Relaxed structures: CsTiTe2

Films of CsTiTe2 with (001) faces were cut to different thicknesses. Each has the bulk's composition, and bare surfaces. Indices refer to the conventional cell of the ordered crystal (C2/c). The in-plane lattice was held at the bulk's, and all atoms relaxed.

The (001) surface of CsTiTe2 (C2/c), 5.9 Å film, spin-polarized, relaxed in HSE06:
8
Lattice="8.0999 0.045 0 -3.7697 7.1694 0 0 0 17.6659" pbc="T T F"
Te 2.805 1.465 6.514
Cs 6.784 1.738 7.267
Ti 2.673 3.746 7.56
Te 4.796 5.262 8.153
Te 0.886 4.204 9.513
Ti 3.009 5.721 10.106
Cs 2.668 0.559 10.399
Te 6.647 0.832 11.152

The (001) surface of CsTiTe2 (C2/c), 5.9 Å film, spin-polarized, relaxed in PBEsol:
8
Lattice="7.8207 0.0001 0 -3.6781 6.9018 0 0 0 17.6659" pbc="T T F"
Te 2.704 1.561 6.752
Cs 6.531 1.703 7.29
Ti 2.398 3.913 7.588
Te 4.712 5.104 8.004
Te 0.724 3.953 9.662
Ti 3.038 5.143 10.078
Cs 2.582 0.451 10.376
Te 6.41 0.593 10.914

The (001) surface of CsTiTe2 (C2/c), 5.9 Å film, spin-polarized, relaxed in r2SCAN:
8
Lattice="8.046 0.0247 0 -3.7622 7.1123 0 0 0 17.6659" pbc="T T F"
Te 2.771 1.465 6.538
Cs 6.732 1.674 7.254
Ti 2.617 3.777 7.53
Te 4.802 5.168 8.181
Te 0.818 4.196 9.485
Ti 3.004 5.588 10.136
Cs 2.651 0.578 10.412
Te 6.612 0.788 11.128

The (001) surface of CsTiTe2 (C2/c), 8.8 Å film, spin-polarized, relaxed in HSE06:
12
Lattice="8.0999 0.045 0 -3.7697 7.1694 0 0 0 20.6082" pbc="T T F"
Te 2.784 1.644 6.474
Cs 6.789 1.797 7.204
Ti 2.655 3.879 7.626
Te 4.783 5.366 8.164
Te 0.77 4.4 9.438
Cs 2.732 0.657 10.304
Ti 3.158 5.309 10.304
Te 6.606 0.674 11.17
Te 3.871 3.848 12.444
Ti 4.183 6.424 12.982
Cs -0.135 3.711 13.404
Te 1.886 0.148 14.134

The (001) surface of CsTiTe2 (C2/c), 8.8 Å film, spin-polarized, relaxed in PBEsol:
12
Lattice="7.8207 0.0001 0 -3.6781 6.9018 0 0 0 20.6082" pbc="T T F"
Te 2.689 1.498 6.596
Cs 6.521 1.671 7.288
Ti 2.562 3.748 7.711
Te 4.697 5.181 8.192
Te 0.641 4.257 9.423
Cs 2.6 0.637 10.304
Ti 3.053 5.06 10.304
Te 6.304 0.664 11.185
Te 3.719 3.552 12.416
Ti 3.979 6.11 12.897
Cs -0.146 3.593 13.32
Te 1.882 0.154 14.012

The (001) surface of CsTiTe2 (C2/c), 8.8 Å film, spin-polarized, relaxed in r2SCAN:
12
Lattice="8.046 0.0247 0 -3.7622 7.1123 0 0 0 20.6082" pbc="T T F"
Te 2.785 1.618 6.508
Cs 6.738 1.771 7.228
Ti 2.637 3.87 7.645
Te 4.779 5.331 8.176
Te 0.732 4.377 9.434
Cs 2.698 0.653 10.304
Ti 3.138 5.244 10.304
Te 6.533 0.661 11.175
Te 3.832 3.754 12.433
Ti 4.114 6.331 12.963
Cs -0.151 3.675 13.381
Te 1.888 0.123 14.1

The (001) surface of CsTiTe2 (C2/c), 11.8 Å film, spin-polarized, relaxed in HSE06:
16
Lattice="8.0999 0.045 0 -3.7697 7.1694 0 0 0 23.5505" pbc="T T F"
Te 2.909 1.63 6.478
Cs 6.895 1.812 7.097
Ti 2.771 3.872 7.632
Te 4.877 5.39 8.127
Te 0.846 4.383 9.399
Ti 3.23 5.289 10.248
Cs 2.763 0.647 10.269
Te 6.723 0.635 11.168
Te 4.08 3.914 12.383
Cs -0.06 3.857 13.282
Ti 3.803 6.429 13.302
Te 1.857 0.121 14.151
Te 2.156 6.328 15.423
Ti -0.068 0.632 15.919
Cs 3.908 2.737 16.453
Te -0.206 2.874 17.073

The (001) surface of CsTiTe2 (C2/c), 11.8 Å film, spin-polarized, relaxed in PBEsol:
16
Lattice="7.8207 0.0001 0 -3.6781 6.9018 0 0 0 23.5505" pbc="T T F"
Te 2.79 1.417 6.728
Cs 6.603 1.661 7.303
Ti 2.658 3.727 7.731
Te 4.784 5.192 8.178
Te 0.678 4.322 9.355
Ti 3.085 5.062 10.23
Cs 2.649 0.64 10.432
Te 6.506 0.634 11.213
Te 3.901 3.675 12.338
Cs -0.063 3.668 13.118
Ti 3.643 6.149 13.321
Te -1.77 6.888 14.195
Te 1.945 6.019 15.372
Ti -0.071 0.581 15.82
Cs 3.804 2.648 16.247
Te -0.204 2.891 16.823

The (001) surface of CsTiTe2 (C2/c), 11.8 Å film, spin-polarized, relaxed in r2SCAN:
16
Lattice="8.046 0.0247 0 -3.7622 7.1123 0 0 0 23.5505" pbc="T T F"
Te 2.911 1.58 6.582
Cs 6.836 1.778 7.207
Ti 2.75 3.871 7.651
Te 4.877 5.362 8.141
Te 0.791 4.423 9.365
Ti 3.198 5.243 10.233
Cs 2.744 0.666 10.358
Te 6.694 0.635 11.191
Te 4.026 3.845 12.36
Cs -0.07 3.789 13.192
Ti 3.76 6.349 13.318
Te 1.883 0.032 14.185
Te 2.081 6.23 15.41
Ti -0.076 0.585 15.899
Cs 3.884 2.703 16.344
Te -0.236 2.875 16.968
